Relaxed structures from a DFT study of Be on Si's site in Si3N4 (P63/m)

They can include metastable forms and reference structures, such as a clean host or a free molecule. Learned potentials proposed many of the starting structures, and made any amorphous part.

A periodic cell (BeN48Si35, charge -2), relaxed in r2SCAN:
84
Lattice="3.8028 -6.5866 5.8122 -7.6055 0 5.8122 -3.8028 -6.5866 -5.8122" pbc="T T T"
N -2.794 -8.747 -2.182
N -6.21 -6.389 -2.181
N -2.415 -4.607 -2.182
N -1.032 -10.984 -0.738
Si -3.581 -9.269 -0.721
N -5.182 -8.566 -0.732
N -9.008 -6.795 -0.731
N -1.415 -6.791 -0.727
Si -6.22 -5.426 -0.739
Si -1.593 -5.073 -0.74
N -4.807 -4.421 -0.727
N -1.372 -1.967 -0.727
Be -0.208 -10.495 0.73
N -7.604 -8.781 0.715
N -0.005 -8.778 0.729
N -2.809 -8.73 0.725
Si -6.009 -8.107 0.725
Si -1.344 -7.78 0.726
Si -8.986 -7.731 0.728
N -6.19 -6.38 0.724
N -2.416 -4.611 0.726
Si -4.006 -3.916 0.714
N -3.802 -2.197 0.732
Si -2.214 -1.503 0.722
Si -9.225 -5.052 2.14
Si -2.37 -11.988 2.171
Si -5.389 -11.65 2.193
N -3.802 -10.983 2.173
N -1.027 -10.989 2.19
Si -3.581 -9.27 2.173
N -5.177 -8.561 2.179
N -9.003 -6.793 2.184
N -1.422 -6.792 2.182
Si -6.227 -5.43 2.18
Si 1.399 -5.435 2.181
Si -1.584 -5.076 2.177
N -7.598 -4.393 2.195
N -4.811 -4.419 2.175
N 0.006 -4.391 2.18
Si -7.404 -2.679 2.18
Si 0.211 -2.674 2.182
N -1.377 -1.973 2.175
N -6.222 -11.199 3.635
Si -0.221 -10.513 3.579
N -7.603 -8.782 3.613
N -2.792 -8.752 3.634
Si -6.016 -8.117 3.637
Si 1.583 -8.106 3.626
Si -8.979 -7.742 3.635
Si -1.377 -7.749 3.628
N -6.184 -6.382 3.633
N 1.394 -6.386 3.628
N -2.423 -4.617 3.634
Si -4.008 -3.915 3.629
N -6.583 -2.18 3.634
N -3.803 -2.2 3.623
Si -2.212 -1.514 3.63
Si -5.183 -1.152 3.635
Si -7.827 -10.51 3.688
N 0 -8.784 3.657
Si -5.421 -11.636 5.126
N -3.795 -10.979 5.075
Si -3.599 -9.265 5.083
N -5.171 -8.549 5.085
N -1.424 -6.796 5.086
Si -6.216 -5.439 5.093
Si 1.433 -5.403 5.086
Si -1.581 -5.069 5.09
N -7.599 -4.394 5.092
N -4.814 -4.408 5.083
N 0 -4.395 5.084
Si -7.397 -2.676 5.086
N -6.217 -11.195 6.539
N -2.782 -8.77 6.54
Si -6.066 -8.144 6.539
Si -1.383 -7.744 6.538
N -6.169 -6.379 6.539
N 1.394 -6.381 6.535
N -2.425 -4.62 6.541
Si -4.009 -3.913 6.548
N -6.586 -2.175 6.539
N -5.17 -8.547 7.994
N -1.422 -6.796 7.991
N -4.812 -4.405 7.993

A periodic cell (BeN48Si35, atomic moments summing to 1.4 μB), relaxed in r2SCAN:
84
Lattice="3.8028 -6.5866 5.8122 -7.6055 0 5.8122 -3.8028 -6.5866 -5.8122" pbc="T T T"
N -2.794 -8.76 -2.18
N -6.196 -6.384 -2.183
N -2.419 -4.613 -2.175
N -1.009 -10.986 -0.724
Si -3.599 -9.272 -0.728
N -5.185 -8.564 -0.729
N -9.018 -6.8 -0.726
N -1.413 -6.794 -0.726
Si -6.216 -5.43 -0.736
Si -1.591 -5.064 -0.727
N -4.816 -4.405 -0.734
N -1.382 -1.978 -0.731
Be -0.205 -10.513 0.728
N -7.603 -8.78 0.745
N -2.809 -8.754 0.727
N -0.005 -8.777 0.727
Si -6.012 -8.103 0.725
Si -8.991 -7.745 0.728
Si -1.417 -7.739 0.727
N -6.191 -6.377 0.725
N -2.424 -4.614 0.726
Si -4.011 -3.913 0.716
N -3.804 -2.195 0.703
Si -2.212 -1.512 0.723
Si -2.38 -12.001 2.173
Si -5.387 -11.658 2.183
N -3.795 -10.984 2.181
N -1.01 -10.99 2.174
Si -3.597 -9.273 2.181
N -5.183 -8.561 2.182
N -9.015 -6.799 2.183
N -1.415 -6.794 2.179
Si -6.22 -5.428 2.178
Si 1.399 -5.423 2.187
Si -9.21 -5.068 2.171
Si -1.587 -5.064 2.177
N -7.606 -4.393 2.193
N -4.818 -4.407 2.176
N 0.006 -4.394 2.177
Si -7.394 -2.681 2.181
Si 0.205 -2.676 2.178
N -1.382 -1.979 2.176
N -6.219 -11.2 3.63
Si -0.213 -10.522 3.593
N -2.794 -8.759 3.634
N -0.003 -8.78 3.569
Si -6.007 -8.099 3.632
Si 1.596 -8.096 3.631
Si -9.003 -7.741 3.634
Si -1.395 -7.74 3.631
N -6.186 -6.377 3.634
N 1.412 -6.38 3.631
N -2.422 -4.62 3.631
Si -4.006 -3.912 3.63
N -6.592 -2.176 3.633
N -3.805 -2.196 3.629
Si -2.214 -1.516 3.63
Si -5.187 -1.156 3.631
Si -7.813 -10.519 3.67
N -7.606 -8.776 3.694
Si -5.405 -11.657 5.096
N -3.801 -10.981 5.078
Si -3.592 -9.27 5.087
N -5.182 -8.564 5.084
N -1.415 -6.797 5.083
Si -6.211 -5.424 5.086
Si 1.422 -5.41 5.091
Si -1.582 -5.07 5.085
N -7.601 -4.394 5.09
N -4.812 -4.404 5.086
N 0.007 -4.397 5.085
Si -7.399 -2.675 5.086
N -6.211 -11.193 6.539
N -2.787 -8.767 6.539
Si -5.995 -8.096 6.54
Si -1.383 -7.743 6.537
N -6.173 -6.371 6.54
N 1.416 -6.381 6.536
N -2.418 -4.619 6.538
Si -4.002 -3.913 6.546
N -6.592 -2.176 6.538
N -5.182 -8.566 7.992
N -1.415 -6.798 7.989
N -4.809 -4.399 7.997

A periodic cell (BeN48Si35, charge -1, atomic moments summing to 0.7 μB), relaxed in r2SCAN:
84
Lattice="3.8028 -6.5866 5.8122 -7.6055 0 5.8122 -3.8028 -6.5866 -5.8122" pbc="T T T"
N -2.796 -8.743 -2.181
N -6.202 -6.382 -2.185
N -2.412 -4.608 -2.183
N -1.028 -10.978 -0.728
Si -3.594 -9.269 -0.728
N -5.186 -8.564 -0.732
N -9.002 -6.793 -0.729
N -1.405 -6.788 -0.727
Si -6.215 -5.424 -0.741
Si -1.587 -5.058 -0.737
N -4.805 -4.408 -0.737
N -1.377 -1.968 -0.731
Be -0.197 -10.562 0.726
N -7.603 -8.776 0.742
N -0.003 -8.781 0.725
N -2.819 -8.732 0.726
Si -6.01 -8.099 0.725
Si -8.986 -7.728 0.728
Si -1.413 -7.739 0.724
N -6.182 -6.374 0.723
N -2.417 -4.611 0.724
Si -4.006 -3.913 0.71
N -3.8 -2.195 0.704
Si -2.213 -1.499 0.721
Si -9.215 -5.052 2.141
Si -2.375 -11.989 2.168
Si -5.388 -11.651 2.192
N -3.801 -10.981 2.172
N -1.026 -10.983 2.179
Si -3.592 -9.274 2.18
N -5.183 -8.559 2.181
N -8.996 -6.793 2.187
N -1.408 -6.79 2.178
Si -6.22 -5.423 2.176
Si 1.4 -5.418 2.189
Si -1.582 -5.061 2.176
N -7.595 -4.39 2.194
N -4.809 -4.41 2.173
N 0.008 -4.384 2.178
Si -7.389 -2.681 2.179
Si 0.208 -2.665 2.178
N -1.381 -1.973 2.173
N -6.218 -11.196 3.638
Si -0.216 -10.524 3.573
N 0.003 -8.778 3.568
N -2.794 -8.746 3.632
Si -6.005 -8.099 3.635
Si 1.597 -8.09 3.629
Si -8.992 -7.735 3.633
Si -1.387 -7.74 3.629
N -6.18 -6.374 3.634
N 1.401 -6.377 3.631
N -2.423 -4.622 3.631
Si -4.005 -3.911 3.628
N -6.585 -2.172 3.634
N -3.802 -2.197 3.624
Si -2.213 -1.509 3.628
Si -5.181 -1.148 3.635
Si -7.82 -10.521 3.692
N -7.6 -8.774 3.701
Si -5.412 -11.639 5.124
N -3.792 -10.977 5.074
Si -3.587 -9.27 5.086
N -5.167 -8.545 5.084
N -1.414 -6.795 5.083
Si -6.212 -5.422 5.088
Si 1.429 -5.399 5.093
Si -1.582 -5.067 5.089
N -7.597 -4.387 5.093
N -4.81 -4.4 5.088
N 0 -4.393 5.084
Si -7.395 -2.668 5.085
N -6.208 -11.189 6.539
N -2.779 -8.764 6.539
Si -5.99 -8.102 6.54
Si -1.379 -7.74 6.538
N -6.174 -6.369 6.541
N 1.393 -6.379 6.534
N -2.424 -4.622 6.541
N -6.588 -2.167 6.538
Si -4.002 -3.908 6.55
N -5.167 -8.546 7.996
N -1.416 -6.794 7.99
N -4.808 -4.394 7.999

A periodic cell (BeN96Si71, charge -2), relaxed in r2SCAN:
168
Lattice="0 13.1731 0 11.4083 6.5866 0 -3.8028 6.5866 -11.6244" pbc="T T T"
N -2.415 8.563 -10.897
N 1.023 10.988 -10.897
N 3.803 10.977 -10.896
Si -2.261 11.619 -10.898
Si 5.389 11.679 -10.898
Si 2.418 12.015 -10.897
N -2.365 13.385 -10.896
N 5.195 13.386 -10.898
N 1.369 15.137 -10.897
Si -0.209 15.853 -10.896
Be 7.397 15.853 -10.896
N -2.787 17.589 -10.897
N -0.002 17.568 -10.898
N 4.796 17.617 -10.899
N 7.603 17.575 -10.897
Si 1.595 18.239 -10.898
Si -1.383 18.619 -10.897
Si 6.261 18.566 -10.899
N 1.415 19.966 -10.898
N 5.183 21.735 -10.898
Si 3.597 22.433 -10.898
Si -1.622 8.125 -9.486
Si -2.416 14.326 -9.45
Si 5.235 14.365 -9.451
Si 4.025 17.077 -9.453
N -1.4 6.381 -9.44
N 0.006 8.781 -9.43
N 2.791 8.755 -9.444
Si 0.201 10.495 -9.446
N -1.366 11.218 -9.441
N 6.228 11.21 -9.445
N 2.379 12.963 -9.443
Si 2.217 14.692 -9.446
N -1.017 15.359 -9.44
N 3.797 15.365 -9.446
N 6.575 15.364 -9.428
N 2.426 17.783 -9.443
N 6.186 19.555 -9.443
Si 1.375 20.918 -9.444
Si 6.019 21.269 -9.448
N 7.608 21.959 -9.443
Si 7.812 23.677 -9.445
Si -1.38 5.439 -7.996
N -2.419 8.566 -7.994
Si 3.596 9.26 -7.993
N 1.021 10.995 -7.99
N 3.801 10.975 -7.99
Si -2.216 11.651 -7.998
Si 5.389 11.667 -7.994
Si 2.42 12.018 -7.991
N -2.389 13.385 -7.99
N 5.194 13.378 -7.99
N 1.374 15.14 -7.99
Si 7.384 15.838 -8.045
Si -0.207 15.85 -7.987
N 0 17.566 -7.985
N 4.812 17.599 -7.99
N 7.608 17.569 -7.966
Si 1.595 18.237 -7.993
Si 6.23 18.6 -7.999
N 1.417 19.963 -7.988
N 5.182 21.734 -7.992
N 8.622 24.176 -7.99
Si -1.596 8.112 -6.554
Si 5.198 14.337 -6.55
N -1.407 6.384 -6.538
Si 1.382 7.742 -6.538
N 0.004 8.783 -6.532
N 2.788 8.76 -6.537
Si 0.208 10.5 -6.541
Si 7.814 10.503 -6.539
N -1.371 11.212 -6.536
N 6.228 11.206 -6.54
N 2.389 12.968 -6.535
Si 2.215 14.696 -6.537
N 6.599 15.35 -6.538
N -1.016 15.352 -6.534
N 3.806 15.371 -6.538
Si 4.017 17.087 -6.542
N 2.428 17.789 -6.535
N 6.196 19.556 -6.537
Si 8.991 20.917 -6.538
Si 6.017 21.277 -6.541
N 7.607 21.959 -6.537
N 0.001 4.393 -5.09
Si 1.593 5.066 -5.082
Si -1.379 5.434 -5.086
N 1.413 6.793 -5.084
N 5.181 8.559 -5.086
Si 3.596 9.262 -5.085
N 1.019 10.998 -5.085
N 3.803 10.979 -5.088
N 8.621 11.004 -5.087
Si 5.394 11.66 -5.087
Si 2.42 12.02 -5.083
N 5.215 13.383 -5.089
N 1.382 15.144 -5.083
N 8.989 15.147 -5.087
Si -0.206 15.846 -5.074
Si 7.401 15.847 -5.096
N 4.822 17.586 -5.085
N 7.608 17.567 -5.077
Si 9.198 18.247 -5.086
Si 6.225 18.605 -5.087
N 9.015 19.972 -5.083
N -1.009 2.177 -3.632
N 2.433 4.621 -3.632
N 6.192 6.381 -3.633
Si 1.382 7.741 -3.628
Si 6.018 8.107 -3.63
N 0.003 8.786 -3.632
N 2.785 8.764 -3.633
N 7.606 8.786 -3.636
Si 0.209 10.503 -3.631
Si 7.817 10.503 -3.629
N 6.227 11.202 -3.636
N 2.395 12.97 -3.633
N 9.999 12.97 -3.635
Si 5.19 14.331 -3.635
Si 2.207 14.7 -3.616
Si 9.819 14.693 -3.634
N 6.595 15.347 -3.636
N 3.807 15.367 -3.639
Si 4.014 17.084 -3.631
N 10.034 17.796 -3.631
Si 8.999 20.923 -3.622
N 0.002 4.395 -2.203
Si 1.587 5.061 -2.171
Si 6.223 5.43 -2.178
N 1.415 6.796 -2.178
N 5.177 8.553 -2.179
Si 3.596 9.264 -2.179
N 1.018 11.001 -2.179
N 3.803 10.979 -2.187
N 8.613 11.014 -2.184
Si 5.397 11.653 -2.177
Si 2.422 12.025 -2.175
Si 10.033 12.015 -2.173
N 5.219 13.378 -2.183
N 8.987 15.148 -2.18
N 1.383 15.151 -2.176
Si 7.4 15.846 -2.181
N 4.824 17.581 -2.18
N 7.605 17.562 -2.178
Si 9.192 18.253 -2.177
N 8.995 19.965 -2.182
Si -0.223 2.665 -2.125
Si 4.004 3.907 -0.724
N 2.437 4.63 -0.729
N 6.182 6.376 -0.726
Si 1.386 7.738 -0.718
Si 9.037 7.778 -0.722
Si 6.02 8.105 -0.723
N 0.004 8.786 -0.727
N 2.785 8.772 -0.728
N 7.599 8.779 -0.728
N 10.375 8.778 -0.742
Si 0.206 10.504 -0.725
Si 7.828 10.491 -0.72
N 6.228 11.196 -0.729
N 2.403 12.967 -0.731
N 9.989 12.969 -0.729
Si 5.179 14.332 -0.728
Si 2.181 14.711 -0.685
Si 9.822 14.683 -0.725
N 6.596 15.342 -0.728
N 3.809 15.367 -0.741
N 10.031 17.797 -0.726

A periodic cell (BeN96Si71, atomic moments summing to 1.4 μB), relaxed in r2SCAN:
168
Lattice="0 13.1731 0 11.4083 6.5866 0 -3.8028 6.5866 -11.6244" pbc="T T T"
N -2.41 8.565 -10.896
N 1.018 10.99 -10.897
N 3.802 10.976 -10.899
Si -2.191 11.664 -10.894
Si 5.393 11.663 -10.898
Si 2.422 12.015 -10.898
N -2.369 13.39 -10.895
N 5.202 13.376 -10.898
N 1.376 15.137 -10.896
Be 7.391 15.813 -10.896
Si -0.204 15.85 -10.896
N -2.784 17.583 -10.898
N 0.002 17.565 -10.894
N 4.797 17.597 -10.897
N 7.601 17.567 -10.895
Si 1.594 18.239 -10.897
Si -1.382 18.607 -10.896
Si 6.189 18.607 -10.897
N 1.413 19.966 -10.899
N 5.18 21.731 -10.898
Si 3.594 22.435 -10.899
Si -1.607 8.107 -9.463
Si 5.221 14.349 -9.452
N -1.406 6.375 -9.438
N 0.003 8.778 -9.432
N 2.788 8.759 -9.445
Si 0.214 10.488 -9.443
N -1.368 11.21 -9.443
N 6.227 11.198 -9.445
N 2.384 12.961 -9.445
Si -2.412 14.338 -9.442
Si 2.216 14.688 -9.443
N -1.011 15.356 -9.439
N 3.801 15.362 -9.444
N 6.586 15.356 -9.445
Si 4.01 17.071 -9.443
N 2.425 17.786 -9.441
N 6.188 19.555 -9.446
Si 1.381 20.914 -9.443
Si 6.016 21.284 -9.446
N 7.608 21.955 -9.446
Si 7.814 23.675 -9.445
N 7.608 17.569 -8.052
Si -1.381 5.429 -7.988
N -2.415 8.56 -7.989
Si 3.596 9.26 -7.992
N 1.016 10.997 -7.991
N 3.802 10.975 -7.992
Si -2.205 11.661 -7.994
Si 5.393 11.66 -7.993
Si 2.421 12.016 -7.991
N -2.385 13.385 -7.989
N 5.202 13.377 -7.993
N 1.38 15.139 -7.987
Si -0.202 15.846 -7.983
Si 7.395 15.824 -8.039
N 0.004 17.563 -7.978
N 4.813 17.591 -7.99
Si 1.594 18.241 -7.988
Si 6.214 18.603 -7.996
N 1.417 19.965 -7.989
N 5.181 21.727 -7.992
N 8.624 24.169 -7.991
N -1.405 6.377 -6.534
Si 1.386 7.742 -6.538
Si -1.591 8.104 -6.543
N 0.004 8.781 -6.536
N 2.79 8.76 -6.538
Si 0.21 10.498 -6.538
Si 7.814 10.499 -6.539
N -1.377 11.205 -6.541
N 6.23 11.2 -6.541
N 2.392 12.965 -6.538
Si 5.2 14.332 -6.548
Si 2.219 14.69 -6.535
N -1.01 15.353 -6.529
N 3.81 15.369 -6.537
N 6.598 15.36 -6.547
Si 4.013 17.084 -6.537
N 2.427 17.789 -6.532
N 6.202 19.55 -6.542
Si 8.996 20.921 -6.531
Si 6.019 21.277 -6.54
N 7.609 21.954 -6.54
N 0.004 4.391 -5.06
Si 1.595 5.071 -5.079
Si -1.381 5.429 -5.082
N 1.415 6.794 -5.083
N 5.182 8.551 -5.087
Si 3.599 9.26 -5.086
N 1.016 10.998 -5.085
N 3.804 10.977 -5.086
N 8.624 10.999 -5.087
Si 5.397 11.657 -5.089
Si 2.421 12.017 -5.085
N 5.221 13.381 -5.091
N 1.384 15.144 -5.083
N 8.987 15.14 -5.085
Si -0.202 15.843 -5.069
Si 7.402 15.844 -5.097
N 4.819 17.587 -5.083
N 7.609 17.566 -5.106
Si 9.201 18.248 -5.085
Si 6.223 18.603 -5.087
N 9.024 19.971 -5.08
N -1.007 2.185 -3.621
N 2.427 4.618 -3.625
N 6.197 6.378 -3.635
Si 1.388 7.744 -3.632
Si 6.021 8.104 -3.633
N 0.004 8.78 -3.63
N 2.79 8.763 -3.633
N 7.611 8.784 -3.634
Si 0.208 10.499 -3.632
Si 7.815 10.5 -3.634
N 6.23 11.202 -3.636
N 2.395 12.965 -3.633
N 10.005 12.963 -3.627
Si 5.193 14.329 -3.639
Si 2.213 14.691 -3.625
Si 9.821 14.69 -3.633
N 3.808 15.368 -3.635
N 6.594 15.352 -3.638
Si 4.013 17.084 -3.63
N 10.032 17.788 -3.634
Si 9.001 20.922 -3.621
Si 1.597 5.073 -2.172
Si 6.224 5.43 -2.18
N 1.416 6.797 -2.175
N 5.181 8.552 -2.181
Si 3.6 9.262 -2.181
N 1.018 10.997 -2.18
N 3.805 10.978 -2.183
N 8.615 11.005 -2.179
Si 5.397 11.655 -2.182
Si 2.421 12.018 -2.179
Si 10.016 12.016 -2.173
N 5.221 13.38 -2.184
N 1.389 15.148 -2.179
N 8.983 15.14 -2.18
Si 7.398 15.846 -2.183
N 4.819 17.585 -2.179
N 7.605 17.562 -2.185
Si 9.196 18.248 -2.18
N 9.005 19.964 -2.178
Si -0.21 2.651 -2.129
N 0.002 4.397 -2.116
Si 4.016 3.902 -0.727
N 2.433 4.623 -0.722
N 6.188 6.375 -0.727
Si 1.39 7.751 -0.724
Si 9.023 7.763 -0.718
Si 6.019 8.101 -0.726
N 0.002 8.782 -0.725
N 2.79 8.769 -0.727
N 7.603 8.775 -0.725
N 10.389 8.768 -0.724
Si 0.208 10.503 -0.726
Si 7.813 10.485 -0.726
N 6.228 11.2 -0.729
N 2.397 12.963 -0.728
N 9.99 12.969 -0.723
Si 5.184 14.327 -0.731
Si 2.196 14.694 -0.706
Si 9.818 14.698 -0.726
N 6.591 15.347 -0.728
N 3.806 15.365 -0.739
N 10.029 17.785 -0.727

A periodic cell (BeN96Si71, charge -1, atomic moments summing to 0.7 μB), relaxed in r2SCAN:
168
Lattice="0 13.1731 0 11.4083 6.5866 0 -3.8028 6.5866 -11.6244" pbc="T T T"
N -2.409 8.565 -10.897
N 1.021 10.988 -10.897
N 3.8 10.977 -10.899
Si -2.191 11.659 -10.894
Si 5.389 11.671 -10.898
Si 2.417 12.017 -10.897
N -2.374 13.391 -10.895
N 5.188 13.376 -10.898
N 1.37 15.135 -10.895
Be 7.401 15.764 -10.896
Si -0.207 15.851 -10.895
N -2.786 17.584 -10.897
N 0.002 17.565 -10.894
N 4.787 17.612 -10.897
N 7.601 17.562 -10.897
Si 1.595 18.241 -10.897
Si -1.382 18.613 -10.896
Si 6.189 18.603 -10.897
N 1.419 19.967 -10.899
N 5.179 21.731 -10.899
Si 3.594 22.436 -10.899
Si -1.616 8.117 -9.482
Si 5.225 14.354 -9.454
N -1.397 6.376 -9.438
N 0.006 8.779 -9.428
N 2.791 8.758 -9.445
Si 0.215 10.486 -9.443
N -1.361 11.221 -9.441
N 6.225 11.202 -9.444
N 2.378 12.963 -9.443
Si -2.414 14.336 -9.442
Si 2.214 14.69 -9.442
N -1.015 15.357 -9.438
N 3.795 15.363 -9.444
N 6.57 15.361 -9.44
Si 4.012 17.071 -9.445
N 2.422 17.784 -9.44
N 6.19 19.557 -9.447
Si 1.378 20.917 -9.444
Si 6.014 21.283 -9.447
N 7.606 21.956 -9.445
Si 7.811 23.678 -9.446
Si 7.388 15.822 -8.054
N 7.608 17.572 -8.053
Si -1.379 5.433 -7.995
N -2.416 8.564 -7.992
Si 3.594 9.262 -7.994
N 1.018 10.996 -7.987
N 3.799 10.977 -7.992
Si -2.207 11.661 -7.996
Si 5.389 11.665 -7.994
Si 2.418 12.019 -7.991
N -2.388 13.387 -7.987
N 5.194 13.377 -7.992
N 1.376 15.139 -7.984
Si -0.205 15.848 -7.983
N 0.004 17.562 -7.977
N 4.808 17.602 -7.989
Si 1.593 18.241 -7.989
Si 6.217 18.602 -7.998
N 1.418 19.966 -7.989
N 5.179 21.728 -7.991
N 8.622 24.172 -7.991
Si -1.593 8.107 -6.552
Si 5.198 14.335 -6.551
N -1.406 6.378 -6.537
Si 1.383 7.744 -6.539
N 0.003 8.782 -6.531
N 2.789 8.761 -6.538
Si 0.209 10.497 -6.536
Si 7.813 10.502 -6.54
N -1.375 11.209 -6.54
N 6.228 11.202 -6.541
N 2.389 12.967 -6.536
Si 2.219 14.694 -6.532
N -1.012 15.355 -6.527
N 3.809 15.372 -6.538
N 6.597 15.36 -6.548
Si 4.012 17.087 -6.539
N 2.425 17.791 -6.531
N 6.201 19.552 -6.542
Si 8.994 20.922 -6.532
Si 6.018 21.278 -6.54
N 7.608 21.957 -6.54
N 0.003 4.393 -5.062
Si 1.593 5.072 -5.079
Si -1.381 5.432 -5.085
N 1.414 6.796 -5.083
N 5.18 8.553 -5.086
Si 3.597 9.263 -5.086
N 1.016 11 -5.082
N 3.802 10.98 -5.087
N 8.621 11.004 -5.088
Si 5.394 11.66 -5.089
Si 2.42 12.022 -5.082
N 5.22 13.383 -5.091
N 1.381 15.145 -5.08
N 8.985 15.142 -5.088
Si -0.204 15.845 -5.066
Si 7.4 15.845 -5.101
N 4.818 17.59 -5.085
N 7.609 17.567 -5.103
Si 9.199 18.25 -5.086
Si 6.224 18.604 -5.087
N 9.022 19.973 -5.08
N -1.008 2.187 -3.619
N 2.428 4.622 -3.626
N 6.194 6.38 -3.635
Si 1.385 7.746 -3.63
Si 6.021 8.106 -3.631
N 0.002 8.782 -3.629
N 2.788 8.764 -3.633
N 7.61 8.787 -3.635
Si 0.207 10.5 -3.629
Si 7.815 10.503 -3.633
N 6.228 11.203 -3.638
N 2.394 12.966 -3.629
N 10.004 12.965 -3.629
Si 5.189 14.331 -3.638
Si 2.211 14.695 -3.617
Si 9.819 14.691 -3.637
N 3.808 15.37 -3.638
N 6.594 15.351 -3.639
Si 4.013 17.084 -3.631
N 10.031 17.791 -3.634
Si 9 20.924 -3.618
Si 1.597 5.073 -2.168
Si 6.222 5.432 -2.179
N 1.413 6.799 -2.176
N 5.177 8.551 -2.182
Si 3.597 9.264 -2.179
N 1.017 10.999 -2.179
N 3.805 10.977 -2.185
N 8.61 11.015 -2.182
Si 5.396 11.655 -2.181
Si 2.423 12.021 -2.173
Si 10.019 12.016 -2.172
N 5.223 13.38 -2.185
N 8.983 15.142 -2.183
N 1.388 15.152 -2.176
Si 7.397 15.848 -2.183
N 4.822 17.584 -2.182
N 7.604 17.564 -2.184
Si 9.193 18.253 -2.18
N 8.996 19.965 -2.179
Si -0.217 2.649 -2.114
N 0.003 4.399 -2.114
Si 4.017 3.9 -0.726
N 2.442 4.635 -0.723
N 6.181 6.376 -0.727
Si 1.387 7.75 -0.723
Si 9.028 7.769 -0.716
Si 6.017 8.103 -0.724
N 0 8.784 -0.725
N 2.787 8.771 -0.727
N 7.598 8.777 -0.726
N 10.373 8.774 -0.729
Si 0.206 10.505 -0.725
Si 7.815 10.484 -0.726
N 6.224 11.197 -0.73
N 2.406 12.963 -0.729
N 9.992 12.97 -0.724
Si 5.181 14.331 -0.73
Si 2.187 14.704 -0.687
Si 9.816 14.696 -0.727
N 6.593 15.345 -0.729
N 3.809 15.367 -0.742
N 10.027 17.789 -0.728

A periodic cell (BeN48Si35, net moment 2 μB), relaxed in HSE06:
84
Lattice="3.8028 -6.5866 5.8122 -7.6055 0 5.8122 -3.8028 -6.5866 -5.8122" pbc="T T T"
N -2.797 -8.757 -2.178
N -6.208 -6.386 -2.179
N -2.413 -4.609 -2.17
N -1.001 -11.015 -0.723
Si -3.598 -9.276 -0.726
N -5.185 -8.566 -0.727
N -9.028 -6.799 -0.727
N -1.417 -6.785 -0.721
Si -6.208 -5.433 -0.737
Si -1.588 -5.053 -0.719
N -4.812 -4.404 -0.738
N -1.386 -1.977 -0.736
Be -0.25 -10.526 0.726
N -7.605 -8.778 0.744
N -0.001 -8.773 0.728
N -2.816 -8.742 0.729
Si -6.01 -8.108 0.728
Si -8.989 -7.747 0.728
Si -1.436 -7.722 0.729
N -6.19 -6.38 0.724
N -2.424 -4.612 0.731
Si -4.012 -3.911 0.714
N -3.804 -2.197 0.704
Si -2.215 -1.512 0.722
Si -2.379 -12.006 2.169
Si -5.384 -11.654 2.17
N -3.795 -10.985 2.178
N -1.001 -11.02 2.171
Si -3.596 -9.276 2.182
N -5.187 -8.563 2.189
N -9.021 -6.802 2.187
N -1.421 -6.785 2.177
Si -6.211 -5.434 2.176
Si 1.399 -5.415 2.194
Si -9.183 -5.081 2.211
Si -1.586 -5.054 2.182
N -7.601 -4.395 2.184
N -4.816 -4.406 2.175
N 0.006 -4.388 2.178
Si -7.388 -2.68 2.178
Si 0.204 -2.671 2.179
N -1.383 -1.976 2.176
N -0.004 -8.784 3.549
N -6.212 -11.195 3.622
Si -0.219 -10.523 3.578
N -2.793 -8.757 3.633
Si -6.015 -8.105 3.64
Si 1.587 -8.1 3.624
Si -9.001 -7.748 3.649
Si -1.388 -7.742 3.624
N -6.187 -6.377 3.636
N 1.406 -6.385 3.627
N -2.424 -4.615 3.633
Si -4.008 -3.91 3.631
N -6.593 -2.176 3.63
N -3.806 -2.195 3.629
Si -2.214 -1.516 3.631
Si -5.187 -1.159 3.624
Si -7.818 -10.521 3.685
N -7.609 -8.778 3.712
Si -5.379 -11.666 5.055
N -3.799 -10.979 5.088
Si -3.584 -9.266 5.085
N -5.179 -8.565 5.094
N -1.415 -6.8 5.077
Si -6.211 -5.418 5.086
Si 1.426 -5.417 5.093
Si -1.58 -5.07 5.083
N -7.599 -4.389 5.088
N -4.813 -4.399 5.087
N 0.007 -4.4 5.085
Si -7.401 -2.671 5.084
N -6.213 -11.205 6.539
N -2.784 -8.765 6.538
Si -5.978 -8.069 6.54
Si -1.378 -7.74 6.532
N -6.159 -6.358 6.542
N 1.396 -6.389 6.536
N -2.422 -4.619 6.533
Si -4.005 -3.912 6.549
N -6.594 -2.17 6.537
N -5.179 -8.57 7.983
N -1.419 -6.797 7.987
N -4.808 -4.393 8.004
